Magnetic moments of Cd2CrO4 (Pbam)

The starting structure is that of Cd2SnO4 (Pbam), with Sn replaced by Cr.

VASP relaxed the atoms and the lattice in PBE+U, with PBE PAW potentials (O, Cr_pv, Cd), a 520 eV cutoff, Gaussian smearing of 0.05 eV, U = 3.7 eV on Cr d and 4×4×2 k-points along the computed cell's own vectors. r2SCAN was run once at that geometry, with no U, from the same starting spins. Its potential for Cr has the 3p shell in the core. The spins are collinear and spin–orbit coupling is left out, so no moment has an orbital part. An atom's moment is the part within a sphere round it, so the atoms' moments needn't add up to the cell's. In a test, such moments on V to Ni lay typically 0.2 to 0.4 μB from measured ordered moments. In a test, a search of spin orders like the one below ended with antiparallel spins for three in four known antiferromagnets, and with parallel ones for seven in eight ferromagnets.

Computing times, on virtual CPUs of a shared Intel Xeon server
Method | k-points | Work | Runs | Total CPU time
PBE+U (VASP) | 4×4×2 | 1 cell of 28 atoms, relaxed | 9 | 6.4 h
r2SCAN (VASP) | 4×4×2 | 1 cell of 28 atoms, fixed geometry | 1 | 1.9 h
A total includes any relaxation, mostly from another method's geometry, and further runs for band edges, spin states, other properties or references, whose cells and meshes can differ.

The PBE+U formation energy is against the pure elements, each relaxed by the same method but with no U on Cr. It includes the fitted corrections of Wang et al. (2021) that the Materials Project uses: −0.687 eV for each O and −1.999 eV for each Cr. In a test on known compounds, such values lay typically 0.05 eV per atom from measured enthalpies, and over 0.18 in one case of ten. It doesn't show whether the crystal is stable against other compounds.

The crystal is orthorhombic (Pbam). Its 28-atom cell in extended XYZ format, in Å:
28
Lattice="0 0 6.1803 -5.5145 0 -3.0901 0 -9.9587 0" pbc="T T T"
O -4.83 -1.796 3.09
O -0.684 -8.163 3.09
O -2.073 -3.183 3.09
O -3.441 -6.775 3.09
O -3.976 -4.581 -1.545
O -1.539 -5.378 4.635
O -4.296 -9.56 -1.545
O -1.219 -0.399 4.635
O -4.83 -1.796 0
O -0.684 -8.163 0
O -2.073 -3.183 0
O -3.441 -6.775 0
O -3.976 -4.581 1.545
O -1.539 -5.378 1.545
O -4.296 -9.56 1.545
O -1.219 -0.399 1.545
Cr 0 0 0
Cr -2.757 -4.979 3.09
Cr 0 0 3.09
Cr -2.757 -4.979 0
Cd -5.207 -6.706 -1.545
Cd -0.308 -3.253 4.635
Cd -3.065 -1.726 -1.545
Cd -2.449 -8.233 4.635
Cd -5.207 -6.706 1.545
Cd -0.308 -3.253 1.545
Cd -3.065 -1.726 1.545
Cd -2.449 -8.233 1.545

Spin moments in μB, in the same order of atoms:
PBE+U: −0.04 0.04 −0.04 −0.04 0.00 0.00 0.00 0.00 0.04 −0.04 0.04 0.04 0.00 0.00 0.00 0.00 2.14 2.14 −2.14 −2.14 0.00 0.00 0.00 0.00 0.00 0.00 0.00 0.00
r2SCAN: −0.03 0.03 −0.03 −0.03 0.00 0.00 0.00 0.00 0.03 −0.03 0.03 0.03 0.00 0.00 0.00 0.00 2.14 2.14 −2.14 −2.14 0.00 0.00 0.00 0.00 0.00 0.00 0.00 0.00

Net spin moment of the 28-atom cell: PBE+U gives 0.00 μB, r2SCAN gives 0.00 μB
Formation energy: PBE+U gives −1.605 eV/atom
Volume: PBE+U gives 12.12 Å³ per atom

In PBE+U the state given has antiparallel spins that cancel, and a gap at the computed k-points. Its spins started with sizes of 4 μB on Cr. The cell was doubled to hold this order. The crystal was first relaxed from a start with parallel spins, and two other patterns of signs were then tried at that geometry. The lower lay 73 meV per atom of Cr below the first state, so it was relaxed in its turn and is the one given. The first had parallel spins, with a net moment of 8.00 μB for this cell. An order that wasn't tried may lie lower. The relaxation kept the symmetry of the atoms and their starting spins. Any distortions of under 0.02 Å were then averaged out.